Bi2In2SO5 (P1)

This crystal was modelled from BiInO3 (R-3) by replacing 16.7% of the O by S in an ordered pattern.

Structure relaxed by r2SCAN in our DFT code. Also run on that structure: G0W0@r2SCAN (VASP).

Computing times, on virtual CPUs of a shared AMD EPYC server
Method | k-points | One run
r2SCAN (our DFT code) | 6×6×6 | 3.6 min on 1 CPU
r2SCAN+D3(BJ) (our DFT code) | 6×6×6 | 1.8 min on 1 CPU
HSE06 (VASP) | 3×3×3 | not given
G0W0@r2SCAN (VASP) | 2×2×2 | not given
evGW0@r2SCAN (VASP) | 2×2×2 | not given
One run is the wall time to compute the 10-atom cell from scratch, at fixed geometry with those k-points, plus any analysis of its bands, orbitals and charges, which differs between methods.

The G0W0@r2SCAN gap is rough, as its basis and k-mesh aren't fully converged. Spin-orbit coupling is left out of the properties listed below, though the crystal holds Bi. The formation energy's elemental references include the S8 molecule.

{"space_group": "P1 (No. 1)", "abc_angstrom": [5.842, 5.925, 6.094], "angles": [93.13, 116.94, 113.67], "sites": [["S", "1a", 0.2313, 0.7871, 0.9464], ["O", "1a", 0.8447, 0.302, 0.1203], ["O", "1a", 0.4711, 0.7296, 0.5052], ["O", "1a", 0.5453, 0.2343, 0.5109], ["O", "1a", 0.8193, 0.779, 0.2673], ["O", "1a", 0.1828, 0.2296, 0.6898], ["In", "1a", 0.7443, 0.0822, 0.3721], ["In", "1a", 0.2453, 0.9107, 0.5639], ["Bi", "1a", 0.2658, 0.4032, 0.1716], ["Bi", "1a", 0.6501, 0.5424, 0.8526]]}

At 0 K, r2SCAN finds no imaginary vibration at the zone centre. Its r2SCAN energy of mixing from BiInO3 and BiInS3 in the R-3 structure is +51 meV/atom.

Band gap (eV): r2SCAN gives 1.89, G0W0@r2SCAN gives 2.32
Formation energy (eV/atom): r2SCAN gives −1.282
Volume per atom (Å³): r2SCAN gives 16.48
Mean static permittivity: r2SCAN gives 30.7

In r2SCAN the gap is indirect. The self-consistent evGW0@r2SCAN in the program VASP gives a band gap of 2.40 eV.